Relaxed structures: SnSSe

In SnSSe, every Sn atom was replaced by V, Ge or Hf. Each began in the structure of SnSSe, and the atoms and the lattice relaxed within its symmetry.

VSSe (P63mc), held on the lattice of SnSSe, spin-polarized, relaxed in PBE+D3(BJ) (VASP):
{"group": "P6_3mc", "cell": {"a": 3.749, "c": 11.923}, "sites": [["S", "2a", 0, 0, 0.0227], ["Se", "2b", "1/3", "2/3", 0.2388], ["V", "2b", "1/3", "2/3", 0.6135]]}
